Relaxed structures from a DFT study of Ni on Zr's site in ZrO2 (Pca21)

They can include metastable forms and reference structures, such as a clean host or a free molecule. Learned potentials proposed many of the starting structures, and made any amorphous part.

A periodic cell (NiO128Zr63), relaxed in r2SCAN:
192
Lattice="0 10.1442 10.1948 0 10.1442 -10.1948 -10.5722 10.1442 0" pbc="T T T"
O -1.078 10.413 -9.067
O -3.845 15.013 -8.929
O -6.5 15.413 -8.91
O -7.25 18.14 -8.366
O -1.943 13.067 -8.304
Zr -0.156 9.009 -7.715
Zr -2.788 11.345 -7.665
Zr -5.448 14.036 -7.643
Zr -8.092 16.407 -7.636
O -1.408 10.338 -6.423
O -4.073 15.029 -6.37
O -6.723 15.397 -6.36
O -9.332 20.101 -6.408
O -8.653 22.502 -5.857
O -0.7 7.963 -5.841
O -3.347 12.323 -5.822
O -5.995 13.026 -5.803
O -0.704 13.028 -5.811
O -8.641 17.398 -5.816
O -3.367 17.41 -5.845
O -6.001 18.091 -5.837
Zr -2.466 8.959 -5.124
Zr -5.126 11.32 -5.098
Zr -7.779 14.026 -5.084
Zr -2.485 14.023 -5.098
Zr -10.428 16.407 -5.081
Zr -5.126 16.397 -5.101
Zr -7.769 19.097 -5.11
Zr -10.406 21.467 -5.122
O -1.222 10.326 -3.851
O -1.2 5.234 -3.783
O -3.859 9.943 -3.824
O -6.506 10.333 -3.806
O -9.147 15.019 -3.799
O -3.86 15.025 -3.819
O -6.503 15.388 -3.815
O -1.214 15.377 -3.814
O -9.154 20.098 -3.84
O -3.866 20.084 -3.821
O -6.512 20.471 -3.819
O -9.145 25.169 -3.811
O -1.93 7.931 -3.298
O -4.587 12.328 -3.269
O -1.942 13.014 -3.27
O -9.861 17.402 -3.266
O -4.587 17.399 -3.279
O -7.23 18.086 -3.288
O -1.923 18.052 -3.343
O -9.873 22.468 -3.289
O -7.234 23.166 -3.283
O -7.253 13.024 -3.224
Zr -5.447 8.945 -2.555
Zr -0.174 8.952 -2.568
Zr -2.815 11.32 -2.562
Zr -0.165 14.019 -2.552
Zr -8.091 16.391 -2.552
Zr -2.802 16.4 -2.56
Zr -5.463 19.1 -2.551
Zr -8.1 21.469 -2.558
Zr -0.14 3.815 -2.498
Zr -2.783 6.226 -2.536
Zr -8.134 11.317 -2.503
Zr -5.46 14.023 -2.55
O -1.625 20.274 -1.424
O -4.084 9.954 -1.27
O -6.741 10.299 -1.266
O -1.439 10.314 -1.287
O -4.083 15.013 -1.264
O -6.708 15.401 -1.263
O -1.439 15.386 -1.267
O -9.379 20.094 -1.275
O -4.167 20.116 -1.26
O -6.759 20.468 -1.264
O -9.361 25.179 -1.264
O -1.409 5.148 -1.234
O -9.335 15.001 -1.245
O -0.726 7.913 -0.754
O -3.367 17.413 -0.753
O -8.656 27.596 -0.767
O -3.342 7.244 -0.729
O -5.995 7.947 -0.715
O -3.366 12.335 -0.728
O -6.048 12.996 -0.727
O -0.72 13.018 -0.725
O -8.645 17.394 -0.725
O -6.018 18.085 -0.729
O -0.731 18.052 -0.734
O -8.65 22.489 -0.735
O -3.352 22.458 -0.716
O -6.007 23.173 -0.733
O -0.597 2.706 -0.621
O -8.637 12.263 -0.555
Zr -2.435 3.797 0.036
Zr -5.113 6.234 -0.016
Zr -2.485 8.95 -0.011
Zr -7.771 8.955 -0.004
Zr -5.122 11.323 -0.001
Zr -2.49 14.032 -0.002
Zr -7.762 14.059 0.031
Zr -10.405 16.39 0.004
Zr -5.119 16.405 -0.015
Zr -7.777 19.094 -0.002
Zr -2.493 19.119 -0.028
Zr -10.411 21.472 -0.01
Zr -5.147 21.477 0.001
Zr -7.773 24.182 -0.004
Zr -10.415 26.546 -0.01
Ni -10.127 11.398 0.235
O -9.14 10.079 1.225
O -1.199 5.266 1.3
O -3.854 9.959 1.275
O -6.488 10.341 1.287
O -1.218 10.329 1.259
O -9.139 15.038 1.305
O -3.849 15.049 1.285
O -6.498 15.407 1.279
O -1.212 15.427 1.291
O -9.142 20.111 1.28
O -3.826 20.127 1.278
O -6.493 20.466 1.284
O -9.141 25.188 1.291
O -4.584 7.257 1.813
O -1.933 7.952 1.808
O -9.877 12.336 1.832
O -4.576 12.348 1.812
O -1.932 13.034 1.824
O -9.852 17.421 1.809
O -4.558 17.424 1.808
O -7.212 18.1 1.833
O -1.923 18.16 1.839
O -9.861 22.485 1.821
O -4.574 22.488 1.829
O -7.213 23.165 1.814
O -9.834 27.605 1.782
O -7.215 13.062 1.86
Zr -2.806 6.249 2.535
Zr -5.434 8.957 2.545
Zr -0.164 8.965 2.536
Zr -2.803 11.333 2.543
Zr -8.087 21.477 2.548
Zr -0.163 3.919 2.569
Zr -8.038 11.356 2.557
Zr -5.426 14.049 2.559
Zr -0.16 14.036 2.552
Zr -8.09 16.42 2.567
Zr -2.791 16.424 2.552
Zr -5.434 19.109 2.551
O -1.435 5.26 3.838
O -4.069 9.966 3.82
O -6.703 10.337 3.832
O -1.423 10.333 3.802
O -4.061 15.043 3.833
O -9.363 15.052 3.848
O -6.706 15.413 3.832
O -1.429 15.405 3.845
O -9.351 20.097 3.839
O -4.056 20.103 3.821
O -6.704 20.48 3.83
O -9.365 25.183 3.837
O -0.712 7.95 4.336
O -3.35 12.34 4.373
O -5.999 13.025 4.37
O -0.706 13.019 4.37
O -8.635 17.415 4.387
O -3.354 17.415 4.364
O -5.988 18.104 4.377
O -8.633 22.479 4.364
Zr -2.476 8.956 5.081
Zr -5.123 11.329 5.099
Zr -7.764 14.047 5.098
Zr -2.466 14.028 5.116
Zr -10.425 16.426 5.126
Zr -5.115 16.407 5.105
Zr -7.761 19.117 5.107
Zr -10.411 21.464 5.089
O -1.21 10.328 6.332
O -3.848 15.028 6.378
O -6.5 15.398 6.374
O -9.138 20.084 6.422
O -4.596 12.337 6.911
O -1.921 13.012 6.946
O -9.869 17.406 6.929
O -4.564 17.389 6.936
O -7.203 18.084 6.911
O -9.845 22.473 6.901
Zr -2.816 11.308 7.644
Zr -5.447 14.031 7.642
Zr -8.103 16.404 7.634
Zr -0.198 8.995 7.685
O -4.067 15.014 8.917
O -6.721 15.407 8.927
O -9.494 20.232 8.984

A periodic cell (NiO128Zr63, charge +2), relaxed in r2SCAN:
192
Lattice="0 10.1442 10.1948 0 10.1442 -10.1948 -10.5722 10.1442 0" pbc="T T T"
O -0.976 10.3 -9.046
O -3.884 15.065 -8.885
O -6.501 15.405 -8.905
O -9.064 20.097 -8.855
O -1.868 13.015 -8.437
O -7.22 18.105 -8.381
Zr -0.119 8.928 -7.631
Zr -2.761 11.363 -7.643
Zr -5.456 14.036 -7.627
Zr -8.08 16.385 -7.649
O -1.408 10.319 -6.418
O -4.07 15.034 -6.354
O -6.716 15.392 -6.355
O -9.314 20.092 -6.349
O -3.354 12.338 -5.854
O -0.703 7.958 -5.812
O -5.994 13.019 -5.818
O -0.722 13.003 -5.844
O -8.636 17.404 -5.83
O -3.351 17.409 -5.817
O -5.994 18.085 -5.825
O -8.639 22.501 -5.824
Zr -2.477 8.963 -5.113
Zr -5.117 11.32 -5.108
Zr -7.765 14.011 -5.105
Zr -2.486 14.03 -5.093
Zr -10.399 16.41 -5.119
Zr -5.124 16.399 -5.083
Zr -7.757 19.094 -5.088
Zr -10.401 21.461 -5.109
O -1.192 5.276 -3.809
O -3.865 9.951 -3.823
O -6.517 10.341 -3.816
O -1.22 10.321 -3.844
O -9.145 15.029 -3.834
O -3.86 15.02 -3.808
O -6.505 15.377 -3.81
O -1.213 15.374 -3.82
O -9.144 20.092 -3.813
O -3.847 20.085 -3.819
O -6.493 20.475 -3.808
O -9.14 25.166 -3.813
O -1.936 7.935 -3.283
O -4.583 12.332 -3.284
O -7.238 13.007 -3.254
O -1.937 13.003 -3.284
O -9.847 17.397 -3.274
O -4.577 17.398 -3.261
O -7.212 18.094 -3.268
O -1.902 18.06 -3.328
O -9.863 22.466 -3.286
O -7.209 23.167 -3.275
Zr -0.086 3.909 -2.658
Zr -5.439 8.95 -2.569
Zr -0.165 8.951 -2.567
Zr -8.093 11.281 -2.598
Zr -8.079 16.414 -2.556
Zr -2.79 16.398 -2.563
Zr -8.086 21.464 -2.55
Zr -2.777 6.239 -2.518
Zr -2.811 11.321 -2.55
Zr -5.451 14.021 -2.55
Zr -0.161 14.009 -2.549
Zr -5.436 19.114 -2.54
O -1.567 20.308 -1.4
O -4.092 9.949 -1.266
O -6.765 10.344 -1.259
O -1.437 10.298 -1.281
O -9.31 14.993 -1.276
O -4.075 15.007 -1.255
O -6.664 15.447 -1.266
O -1.433 15.377 -1.271
O -9.368 20.078 -1.262
O -4.121 20.139 -1.258
O -6.732 20.476 -1.258
O -9.353 25.162 -1.272
O -1.384 4.991 -1.244
O -0.735 7.864 -0.774
O -3.343 17.417 -0.752
O -3.326 7.222 -0.704
O -5.98 7.97 -0.732
O -3.406 12.349 -0.742
O -10.449 12.646 -0.677
O -6.171 12.964 -0.747
O -0.729 12.998 -0.732
O -8.625 17.376 -0.707
O -0.711 18.038 -0.74
O -5.988 18.11 -0.711
O -8.633 22.476 -0.728
O -3.207 22.496 -0.73
O -5.955 23.172 -0.726
O -8.636 27.56 -0.747
O -9.009 12.439 -0.607
Zr -5.146 6.27 0
Zr -7.742 8.925 -0.011
Zr -2.483 8.951 -0.005
Zr -5.131 11.322 0.004
Zr -2.486 14.028 0.001
Zr -7.692 14.187 0.047
Zr -10.4 16.375 0.004
Zr -5.078 16.432 -0.015
Zr -7.756 19.095 0.003
Zr -2.449 19.11 -0.025
Zr -10.401 21.466 -0.005
Zr -5.1 21.483 0.008
Zr -7.758 24.169 -0.008
Zr -10.408 26.517 -0.012
Zr -2.603 3.934 0.095
Ni -10.051 11.146 0.387
O -1.229 5.265 1.29
O -3.847 9.967 1.272
O -6.477 10.334 1.299
O -1.204 10.318 1.259
O -9.161 15.004 1.306
O -3.85 15.046 1.293
O -6.502 15.427 1.277
O -1.21 15.408 1.283
O -9.121 20.101 1.286
O -3.758 20.157 1.285
O -6.446 20.469 1.28
O -9.132 25.157 1.278
O -4.571 7.279 1.819
O -1.925 7.964 1.817
O -4.575 12.352 1.806
O -7.228 13.044 1.801
O -1.925 13.023 1.823
O -9.857 17.402 1.802
O -4.541 17.431 1.808
O -1.904 18.142 1.85
O -9.854 22.468 1.827
O -4.513 22.539 1.791
O -7.195 23.156 1.816
O -9.837 27.542 1.811
O -9.88 12.203 1.926
O -7.21 18.107 1.855
Zr -0.146 8.964 2.537
Zr -2.792 11.327 2.539
Zr -0.151 14.025 2.542
Zr -8.072 21.467 2.544
Zr -0.163 3.889 2.564
Zr -2.794 6.294 2.579
Zr -5.428 8.96 2.559
Zr -7.997 11.359 2.628
Zr -5.422 14.04 2.564
Zr -8.099 16.425 2.578
Zr -2.781 16.417 2.55
Zr -5.416 19.107 2.553
O -1.422 5.232 3.824
O -4.05 9.965 3.825
O -1.404 10.335 3.803
O -9.361 15.036 3.844
O -4.054 15.03 3.843
O -6.698 15.406 3.827
O -1.419 15.401 3.836
O -9.337 20.083 3.845
O -4.051 20.11 3.824
O -6.693 20.471 3.829
O -9.346 25.169 3.823
O -6.681 10.32 3.859
O -0.708 7.934 4.329
O -6.004 13.001 4.342
O -3.337 12.341 4.373
O -0.69 13.032 4.383
O -8.632 17.401 4.383
O -3.347 17.411 4.367
O -5.977 18.101 4.385
O -8.62 22.464 4.355
Zr -2.453 8.963 5.09
Zr -5.102 11.325 5.112
Zr -2.465 14.026 5.109
Zr -7.756 14.056 5.106
Zr -10.419 16.41 5.125
Zr -5.104 16.403 5.109
Zr -7.75 19.094 5.09
Zr -10.403 21.466 5.075
O -1.189 10.323 6.338
O -3.826 15.031 6.4
O -6.487 15.398 6.374
O -9.131 20.073 6.423
O -4.552 12.349 6.91
O -1.843 13.01 6.947
O -9.856 17.404 6.927
O -4.546 17.394 6.944
O -7.196 18.091 6.917
O -9.798 22.487 6.87
Zr -2.776 11.309 7.629
Zr -5.44 14.029 7.643
Zr -8.098 16.398 7.634
Zr -0.179 8.979 7.698
O -6.718 15.407 8.93
O -4.089 15.039 8.952
O -9.42 20.179 9.055

A periodic cell (NiO128Zr63, charge -4), relaxed in r2SCAN:
192
Lattice="0 10.1442 10.1948 0 10.1442 -10.1948 -10.5722 10.1442 0" pbc="T T T"
O -1.369 10.296 -8.896
O -3.882 15.048 -8.93
O -6.511 15.411 -8.933
O -9.125 19.94 -8.84
O -7.194 18.075 -8.359
O -1.985 13.099 -8.299
Zr -0.172 9.046 -7.732
Zr -2.774 11.309 -7.71
Zr -5.441 14.043 -7.68
Zr -8.11 16.425 -7.653
O -1.404 10.364 -6.364
O -4.072 15.035 -6.378
O -6.716 15.403 -6.378
O -9.349 20.077 -6.338
O -5.979 13.031 -5.863
O -0.709 7.962 -5.818
O -3.332 12.329 -5.792
O -8.621 17.398 -5.804
O -3.358 17.411 -5.839
O -5.993 18.109 -5.819
O -0.695 13.103 -5.701
O -8.579 22.442 -5.68
Zr -2.455 8.973 -5.123
Zr -5.113 11.346 -5.12
Zr -7.771 14.03 -5.102
Zr -2.49 14.041 -5.098
Zr -10.414 16.409 -5.087
Zr -5.13 16.404 -5.111
Zr -7.777 19.125 -5.122
Zr -10.393 21.499 -5.132
O -6.492 10.311 -3.86
O -1.189 5.235 -3.805
O -3.854 9.964 -3.839
O -1.215 10.353 -3.832
O -3.868 15.045 -3.817
O -9.1 15.052 -3.81
O -6.492 15.412 -3.826
O -1.222 15.414 -3.816
O -9.154 20.11 -3.818
O -3.868 20.101 -3.833
O -6.515 20.494 -3.834
O -9.144 25.189 -3.8
O -7.167 12.995 -3.362
O -1.938 7.965 -3.278
O -4.582 12.337 -3.265
O -9.873 17.428 -3.276
O -4.591 17.42 -3.284
O -7.236 18.116 -3.272
O -1.931 18.072 -3.335
O -1.964 13.06 -3.232
O -9.895 22.475 -3.229
O -7.24 23.21 -3.231
Zr -2.788 6.248 -2.555
Zr -5.453 8.974 -2.563
Zr -0.162 8.979 -2.572
Zr -8.148 11.306 -2.595
Zr -2.809 11.338 -2.573
Zr -0.172 14.051 -2.557
Zr -2.809 16.427 -2.551
Zr -5.465 19.116 -2.565
Zr -8.108 21.494 -2.573
Zr -0.121 3.798 -2.459
Zr -5.489 14.034 -2.54
Zr -8.094 16.4 -2.539
O -1.572 20.318 -1.404
O -1.44 5.324 -1.26
O -4.055 9.96 -1.29
O -6.668 10.404 -1.301
O -1.431 10.354 -1.288
O -4.08 15.024 -1.273
O -9.391 15.127 -1.256
O -6.721 15.419 -1.279
O -1.439 15.412 -1.272
O -9.369 20.125 -1.289
O -4.143 20.125 -1.282
O -6.746 20.49 -1.289
O -9.369 25.173 -1.263
O -8.684 12.556 -1.105
O -6.007 7.975 -0.752
O -0.755 2.934 -0.749
O -3.361 7.283 -0.739
O -0.711 7.997 -0.725
O -3.356 12.333 -0.724
O -6.005 13.047 -0.676
O -0.715 13.047 -0.719
O -3.373 17.415 -0.741
O -8.654 17.454 -0.73
O -6.009 18.11 -0.726
O -0.702 18.082 -0.721
O -8.639 22.487 -0.718
O -3.373 22.472 -0.724
O -6.002 23.193 -0.732
O -8.614 27.507 -0.668
Zr -2.42 3.856 -0.009
Zr -5.133 6.275 -0.017
Zr -7.82 9.033 -0.037
Zr -2.491 8.977 -0.024
Zr -5.137 11.33 -0.028
Zr -2.495 14.043 -0.017
Zr -10.43 16.428 -0.001
Zr -5.139 16.398 -0.018
Zr -7.782 19.124 -0.021
Zr -2.474 19.15 -0.003
Zr -10.422 21.488 -0.027
Zr -5.145 21.486 -0.019
Zr -7.772 24.201 -0.019
Zr -10.411 26.565 0.019
Zr -7.826 13.976 0.091
Ni -9.72 12.332 0.445
O -6.518 10.338 1.24
O -9.167 20.119 1.242
O -1.237 5.299 1.272
O -3.873 9.969 1.261
O -1.235 10.351 1.252
O -3.865 15.037 1.273
O -9.158 15.108 1.326
O -6.503 15.436 1.293
O -1.224 15.383 1.272
O -3.934 20.085 1.251
O -6.532 20.495 1.258
O -9.146 25.156 1.287
O -4.571 7.283 1.806
O -1.946 7.967 1.804
O -4.6 12.338 1.835
O -1.951 13.029 1.808
O -9.86 17.447 1.828
O -4.589 17.406 1.828
O -1.917 18.046 1.799
O -7.232 18.128 1.824
O -9.879 22.482 1.806
O -4.58 22.477 1.812
O -7.216 23.178 1.794
O -9.893 27.515 1.861
O -7.23 13.09 1.956
O -10.008 12.214 2.278
Zr -2.815 6.252 2.52
Zr -5.477 8.976 2.524
Zr -0.178 8.975 2.514
Zr -8.174 11.319 2.503
Zr -2.824 11.34 2.531
Zr -0.165 14.041 2.54
Zr -2.802 16.408 2.54
Zr -5.449 19.123 2.519
Zr -8.093 21.484 2.508
Zr -0.178 3.909 2.571
Zr -5.45 14.052 2.554
Zr -8.085 16.422 2.56
O -1.43 5.286 3.827
O -4.07 9.96 3.81
O -6.703 10.339 3.802
O -1.438 10.327 3.788
O -4.066 15.038 3.835
O -6.704 15.43 3.838
O -1.432 15.411 3.829
O -9.344 20.1 3.765
O -4.052 20.109 3.802
O -6.704 20.492 3.798
O -9.375 25.174 3.837
O -9.347 15.042 3.859
O -0.703 7.965 4.343
O -0.733 13.016 4.319
O -8.633 22.494 4.299
O -3.351 12.337 4.367
O -5.965 13.068 4.423
O -8.638 17.418 4.39
O -3.351 17.418 4.37
O -5.989 18.108 4.355
Zr -10.416 21.462 5.029
Zr -2.475 8.961 5.087
Zr -5.131 11.333 5.075
Zr -7.763 14.044 5.105
Zr -2.46 14.033 5.107
Zr -10.417 16.427 5.12
Zr -5.121 16.413 5.092
Zr -7.759 19.125 5.07
O -1.217 10.347 6.322
O -9.175 20.109 6.281
O -3.85 15.042 6.369
O -6.496 15.419 6.38
O -9.863 22.504 6.749
O -4.602 12.34 6.912
O -1.939 13.02 6.908
O -9.876 17.42 6.947
O -4.578 17.418 6.915
O -7.225 18.106 6.901
Zr -2.801 11.32 7.644
Zr -5.439 14.044 7.637
Zr -0.158 9.035 7.697
Zr -8.109 16.436 7.66
O -9.187 19.967 8.794
O -4.072 15.045 8.914
O -6.712 15.418 8.914

A periodic cell (NiO128Zr63, charge -3, atomic moments summing to 1 μB), relaxed in r2SCAN:
192
Lattice="0 10.1442 10.1948 0 10.1442 -10.1948 -10.5722 10.1442 0" pbc="T T T"
O -1.328 10.327 -8.909
O -3.876 15.031 -8.921
O -6.505 15.4 -8.923
O -9.081 20.012 -8.829
O -1.951 13.057 -8.346
O -7.184 18.068 -8.344
Zr -0.156 9.057 -7.731
Zr -2.784 11.302 -7.699
Zr -5.445 14.034 -7.658
Zr -8.1 16.411 -7.647
O -1.401 10.361 -6.368
O -4.069 15.029 -6.373
O -6.716 15.395 -6.367
O -9.339 20.06 -6.322
O -0.708 7.97 -5.823
O -3.335 12.328 -5.801
O -5.984 13.027 -5.822
O -8.618 17.388 -5.793
O -3.355 17.411 -5.836
O -5.99 18.098 -5.807
O -0.697 13.082 -5.72
O -8.558 22.42 -5.661
Zr -2.455 8.971 -5.121
Zr -5.112 11.331 -5.108
Zr -7.769 14.026 -5.087
Zr -2.486 14.031 -5.093
Zr -10.417 16.422 -5.112
Zr -5.121 16.398 -5.103
Zr -7.772 19.104 -5.094
Zr -10.387 21.491 -5.125
O -1.228 5.272 -3.836
O -3.852 9.962 -3.831
O -6.497 10.324 -3.828
O -1.211 10.35 -3.829
O -3.861 15.042 -3.816
O -9.13 15.055 -3.826
O -6.498 15.413 -3.816
O -1.215 15.405 -3.815
O -9.15 20.1 -3.8
O -3.847 20.113 -3.815
O -6.504 20.485 -3.816
O -9.145 25.182 -3.797
O -1.938 7.973 -3.274
O -4.578 12.334 -3.271
O -7.209 13.024 -3.276
O -9.876 17.419 -3.272
O -4.585 17.419 -3.278
O -7.234 18.107 -3.256
O -1.923 18.064 -3.331
O -1.958 13.048 -3.235
O -9.889 22.47 -3.227
O -7.231 23.199 -3.231
Zr -0.191 3.866 -2.561
Zr -2.808 6.267 -2.567
Zr -5.451 8.976 -2.554
Zr -0.163 8.977 -2.563
Zr -2.805 11.33 -2.564
Zr -5.465 14.028 -2.551
Zr -8.1 16.401 -2.554
Zr -8.104 21.487 -2.56
Zr -8.159 11.32 -2.497
Zr -0.169 14.042 -2.548
Zr -2.804 16.419 -2.548
Zr -5.451 19.115 -2.549
O -1.57 20.312 -1.394
O -1.435 5.316 -1.278
O -4.052 9.958 -1.28
O -1.427 10.344 -1.281
O -6.657 10.387 -1.268
O -4.08 15.028 -1.269
O -9.383 15.052 -1.272
O -6.726 15.414 -1.271
O -1.437 15.402 -1.272
O -9.367 20.109 -1.272
O -4.143 20.132 -1.268
O -6.746 20.481 -1.273
O -9.363 25.162 -1.26
O -0.848 2.866 -0.915
O -8.657 12.395 -0.767
O -3.358 7.276 -0.734
O -5.996 7.963 -0.743
O -0.707 7.978 -0.72
O -3.35 12.333 -0.725
O -0.713 13.034 -0.714
O -5.985 13.053 -0.705
O -8.651 17.417 -0.728
O -3.369 17.413 -0.735
O -6.009 18.103 -0.719
O -0.701 18.072 -0.713
O -8.639 22.478 -0.711
O -3.399 22.487 -0.719
O -6.009 23.185 -0.728
O -8.601 27.489 -0.659
Zr -2.447 3.878 -0.024
Zr -5.132 6.266 -0.01
Zr -7.803 9.01 -0.013
Zr -2.484 8.967 -0.015
Zr -5.126 11.333 -0.016
Zr -7.798 14.028 0.001
Zr -2.49 14.04 -0.011
Zr -10.426 16.406 -0.009
Zr -5.125 16.403 -0.009
Zr -7.781 19.108 -0.012
Zr -2.472 19.145 0.004
Zr -10.416 21.48 -0.014
Zr -5.154 21.483 -0.005
Zr -7.77 24.191 -0.01
Zr -10.405 26.555 0.021
Ni -10.279 12.257 0.398
O -1.237 5.287 1.263
O -3.86 9.961 1.271
O -6.485 10.322 1.273
O -1.224 10.339 1.263
O -3.864 15.031 1.273
O -9.148 15.054 1.303
O -6.502 15.415 1.288
O -1.222 15.386 1.273
O -9.162 20.102 1.263
O -3.924 20.084 1.265
O -6.534 20.481 1.275
O -9.143 25.155 1.293
O -4.566 7.267 1.81
O -1.941 7.959 1.813
O -4.591 12.338 1.826
O -7.252 13.022 1.828
O -1.946 13.023 1.815
O -9.865 17.417 1.824
O -4.588 17.404 1.831
O -7.231 18.105 1.823
O -1.913 18.067 1.817
O -9.873 22.475 1.816
O -4.585 22.472 1.83
O -7.216 23.168 1.81
O -9.874 27.536 1.856
O -9.895 12.233 2.276
Zr -2.809 6.247 2.531
Zr -5.451 8.953 2.543
Zr -0.171 8.964 2.528
Zr -2.815 11.33 2.537
Zr -5.468 14.032 2.541
Zr -0.162 14.037 2.539
Zr -2.802 16.412 2.536
Zr -5.456 19.114 2.532
Zr -8.097 21.475 2.526
Zr -0.169 3.9 2.571
Zr -8.098 11.283 2.56
Zr -8.092 16.407 2.559
O -1.429 5.271 3.825
O -4.068 9.96 3.826
O -6.696 10.318 3.833
O -1.43 10.329 3.803
O -4.084 15.035 3.818
O -6.712 15.411 3.832
O -1.43 15.413 3.813
O -9.353 20.105 3.796
O -4.052 20.096 3.813
O -6.706 20.487 3.818
O -9.372 25.173 3.834
O -9.344 15.035 3.857
O -0.702 7.956 4.349
O -3.361 12.34 4.35
O -0.723 13.029 4.337
O -8.633 22.496 4.327
O -5.986 13.038 4.379
O -8.636 17.419 4.384
O -3.348 17.409 4.377
O -5.993 18.105 4.365
Zr -2.471 8.96 5.098
Zr -5.119 11.331 5.093
Zr -7.766 14.038 5.117
Zr -2.488 14.043 5.069
Zr -10.41 16.421 5.123
Zr -5.127 16.408 5.089
Zr -7.768 19.128 5.097
Zr -10.41 21.475 5.065
O -1.203 10.348 6.338
O -9.155 20.142 6.322
O -3.863 15.041 6.364
O -6.498 15.412 6.377
O -1.96 13.028 6.839
O -9.846 22.518 6.838
O -4.599 12.346 6.91
O -9.863 17.418 6.942
O -4.582 17.417 6.916
O -7.22 18.102 6.912
Zr -5.444 14.041 7.643
Zr -0.152 9.025 7.706
Zr -2.783 11.341 7.666
Zr -8.104 16.426 7.667
O -9.185 19.933 8.822
O -4.065 15.041 8.915
O -6.706 15.41 8.922
